Relaxed structures: UAsSb

In UAsSb, one U atom in 8 was replaced by Sc, Y or La. All runs used one cell of 24 atoms, in which the atoms and the lattice relaxed.

Sc substituting for U in UAsSb (P4/nmm), 1 in 8, spin-polarized, relaxed in PBEsol:
24
Lattice="-4.0771 4.0771 0 -4.0771 -4.0771 0 4.0771 0 16.3401" pbc="T T T"
Sb -2.037 -2.039 0.011
Sb -4.077 0.001 0.011
Sb 0 -0.001 0.011
Sb -2.04 2.039 0.011
U -6.116 0 2.501
U -2.039 0 2.501
As -4.077 -2.039 2.9
As -4.077 2.039 2.903
As -6.116 0 5.29
As -2.039 0 5.29
Sc -4.077 -2.039 5.667
U -4.077 2.039 5.708
Sb -2.041 -2.039 8.157
Sb -4.077 -0.002 8.157
Sb 0 0.002 8.157
Sb -2.036 2.039 8.157
U -2.039 0 10.629
U 2.039 0 10.629
As 0 -2.039 11.044
As 0 2.039 11.043
As -2.039 0 13.45
As 2.039 0 13.45
U 0 -2.039 13.864
U 0 2.039 13.86

Y substituting for U in UAsSb (P4/nmm), 1 in 8, spin-polarized, relaxed in PBEsol:
24
Lattice="-4.0879 4.0879 0 -4.0879 -4.0879 0 4.0879 0 16.4329" pbc="T T T"
U -6.132 0 2.49
U -2.044 0 2.49
As -4.088 -2.044 2.819
As -4.088 2.044 2.912
As -6.132 0 5.286
As -2.044 0 5.286
Y -4.088 -2.044 5.703
U -4.088 2.044 5.741
Sb -2.037 -2.044 8.244
Sb -4.088 0.007 8.244
Sb 0 -0.007 8.244
Sb -2.051 2.044 8.244
U -2.044 0 10.712
U 2.044 0 10.712
As 0 -2.044 11.135
As 0 2.044 11.124
As -2.044 0 13.534
As 2.044 0 13.534
U 0 -2.044 13.949
U 0 2.044 13.94
Sb 0 0.003 16.43
Sb -2.041 2.044 16.43
Sb 2.041 2.044 16.43
Sb 0 4.085 16.43

La substituting for U in UAsSb (P4/nmm), 1 in 8, spin-polarized, relaxed in PBEsol:
24
Lattice="-4.1044 4.1044 0 -4.1044 -4.1044 0 4.1044 0 16.5252" pbc="T T T"
U -6.157 0 2.474
U -2.052 0 2.474
As -4.104 -2.052 2.766
As -4.104 2.052 2.911
As -6.157 0 5.264
As -2.052 0 5.264
La -4.104 -2.052 5.755
U -4.104 2.052 5.765
Sb -2.036 -2.052 8.332
Sb -4.104 0.016 8.332
Sb 0 -0.016 8.332
Sb -2.069 2.052 8.332
U -2.052 0 10.799
U 2.052 0 10.799
As 0 -2.052 11.226
As 0 2.052 11.203
As -2.052 0 13.622
As 2.052 0 13.622
U 0 -2.052 14.033
U 0 2.052 14.019
Sb 0 0.004 16.508
Sb -2.048 2.052 16.508
Sb 2.048 2.052 16.508
Sb 0 4.101 16.508
